Relaxed structures: Zr3Ti3GaSb2

One point defect at a time was put into Zr3Ti3GaSb2: Zr vacancy; Ti-on-Sb antisite; Sb interstitial. The perfect cell has 27 atoms. Its lattice was held, and the atoms relaxed.

A neutral Zr vacancy in Zr3Ti3GaSb2 (P-62m), 27-atom cell, relaxed in r2SCAN:
26
Lattice="-7.2543 0 -3.9312 3.6271 6.2824 -3.9312 3.6271 -6.2824 -3.9312" pbc="T T T"
Ga -0.001 0 -11.791
Ti 0.825 -1.458 -9.809
Ti -1.67 0 -9.833
Ti 0.825 1.458 -9.809
Zr -1.435 -2.514 -7.857
Ga 0.001 0 -7.852
Zr -1.435 2.514 -7.857
Sb -3.62 -2.097 -5.9
Sb 3.618 -2.043 -5.95
Ti 0.823 -1.493 -5.917
Ti -1.684 0 -5.878
Ti 0.823 1.493 -5.917
Sb 3.618 2.043 -5.95
Sb -3.62 2.097 -5.9
Sb -0.032 -4.247 -5.839
Sb -0.032 4.247 -5.839
Zr 2.201 -3.768 -3.953
Zr 2.201 3.768 -3.953
Zr -1.463 -2.473 -3.914
Zr -4.356 0 -3.949
Ga 0.043 0 -3.947
Zr 2.914 0 -3.916
Zr -1.463 2.473 -3.914
Ti 0.842 -1.466 -1.963
Ti -1.665 0 -1.981
Ti 0.842 1.466 -1.963

A neutral Zr vacancy in Zr3Ti3GaSb2 (P-62m), 27-atom cell, relaxed in PBEsol:
26
Lattice="-7.2087 0 -3.8658 3.6044 6.2429 -3.8658 3.6044 -6.2429 -3.8658" pbc="T T T"
Ti -1.667 0 -9.678
Ti 0.825 -1.462 -9.646
Ti 0.825 1.462 -9.646
Zr -1.431 -2.507 -7.726
Ga -0.004 0 -7.715
Zr -1.431 2.507 -7.726
Sb 3.597 -2.015 -5.868
Sb 3.597 2.015 -5.868
Sb -3.597 -2.085 -5.801
Ti 0.827 -1.503 -5.813
Ti -1.697 0 -5.774
Ti 0.827 1.503 -5.813
Sb -3.597 2.085 -5.801
Sb -0.039 -4.231 -5.724
Sb -0.039 4.231 -5.724
Zr 2.194 -3.736 -3.894
Ga -7.197 0 -3.871
Zr -4.321 0 -3.883
Ga 0.045 0 -3.88
Zr 2.904 0 -3.851
Zr 2.194 3.736 -3.894
Zr -1.464 -2.459 -3.843
Zr -1.464 2.459 -3.843
Ti -1.672 0 -1.95
Ti 0.848 -1.48 -1.935
Ti 0.848 1.48 -1.935

A neutral Ti-on-Sb antisite in Zr3Ti3GaSb2 (P-62m), 27-atom cell, relaxed in r2SCAN:
{"group": "R3", "cell": {"a": 12.565, "c": 11.794}, "sites": [["Ga", "9b", 0.0004, 0.6706, 0.9994], ["Sb", "3a", 0, 0, 0.4961], ["Sb", "3a", 0, 0, 0.8347], ["Sb", "9b", 0.0032, 0.3348, 0.5003], ["Ti", "3a", 0, 0, 0.1713], ["Ti", "9b", 0.1551, 0.7458, 0.4959], ["Ti", "9b", 0.1553, 0.7474, 0.1684], ["Ti", "9b", 0.1617, 0.7479, 0.834], ["Zr", "9b", 0.0607, 0.1951, 0.0043], ["Zr", "9b", 0.0652, 0.1997, 0.3311], ["Zr", "9b", 0.0663, 0.1981, 0.6659]]}

A neutral Ti-on-Sb antisite in Zr3Ti3GaSb2 (P-62m), 27-atom cell, relaxed in PBEsol:
{"group": "R3", "cell": {"a": 12.486, "c": 11.598}, "sites": [["Ga", "9b", 0.0004, 0.6703, 0.6662], ["Sb", "3a", 0, 0, 0.1635], ["Sb", "3a", 0, 0, 0.5013], ["Sb", "9b", 0.0026, 0.3344, 0.1669], ["Ti", "3a", 0, 0, 0.8374], ["Ti", "9b", 0.1567, 0.7465, 0.1628], ["Ti", "9b", 0.1569, 0.7475, 0.835], ["Ti", "9b", 0.163, 0.7477, 0.5005], ["Zr", "9b", 0.0611, 0.1955, 0.6705], ["Zr", "9b", 0.0653, 0.1993, 0.9979], ["Zr", "9b", 0.0662, 0.1982, 0.3328]]}

A neutral Sb interstitial in Zr3Ti3GaSb2 (P-62m), 27-atom cell, relaxed in r2SCAN:
28
Lattice="-7.2543 0 -3.9312 3.6271 6.2824 -3.9312 3.6271 -6.2824 -3.9312" pbc="T T T"
Ti 0.877 -1.299 -9.956
Ti -1.602 0.092 -9.792
Zr -1.523 -2.561 -8.01
Sb 0.41 1.124 -8.009
Zr -1.619 2.921 -7.914
Zr 3.069 0.077 -7.819
Ga 0.646 -1.31 -7.438
Ti -2.695 -4.57 -6.489
Ti -1.611 0.086 -6.314
Sb -3.583 -1.958 -5.968
Sb -0.01 -4.083 -5.885
Sb 3.627 -2.012 -5.89
Sb -3.57 2.187 -5.935
Sb 3.631 2.198 -5.897
Sb -0.017 4.261 -5.865
Ti 0.877 1.488 -5.415
Ti 0.918 -1.423 -5.064
Zr -4.204 0.09 -3.983
Zr 2.164 -3.681 -3.919
Zr -1.591 -2.605 -3.904
Ga -0.731 0.098 -3.91
Zr 3.096 0.136 -3.934
Zr -1.518 2.717 -3.894
Zr 2.146 3.828 -3.913
Ti 0.824 -1.362 -2.19
Ti 0.83 1.506 -2.151
Ti -1.857 0.086 -1.742
Ga 0.048 -0.022 -0.15

A neutral Sb interstitial in Zr3Ti3GaSb2 (P-62m), 27-atom cell, relaxed in PBEsol:
28
Lattice="-7.2087 0 -3.8658 3.6044 6.2429 -3.8658 3.6044 -6.2429 -3.8658" pbc="T T T"
Ti 0.87 -1.291 -9.784
Ti -1.606 0.087 -9.637
Zr -1.507 -2.537 -7.886
Sb 0.401 1.108 -7.888
Zr -1.603 2.91 -7.79
Zr 3.047 0.081 -7.686
Ga 0.659 -1.312 -7.279
Ti -2.664 -4.52 -6.405
Ti -1.617 0.091 -6.236
Sb -3.559 -1.943 -5.875
Sb -0.011 -4.046 -5.786
Sb 3.599 -2.007 -5.796
Sb -3.544 2.178 -5.84
Sb 3.603 2.193 -5.804
Sb -0.023 4.228 -5.766
Ti 0.875 1.47 -5.31
Ti 0.927 -1.417 -4.919
Zr 2.152 -3.661 -3.852
Zr -4.16 0.091 -3.917
Zr 3.103 0.14 -3.879
Zr 2.13 3.805 -3.85
Zr -1.593 -2.596 -3.841
Ga -0.768 0.088 -3.849
Zr -1.508 2.691 -3.83
Ti 0.829 -1.359 -2.15
Ti 0.839 1.495 -2.14
Ti -1.871 0.087 -1.691
Ga 0.052 -0.017 -0.152
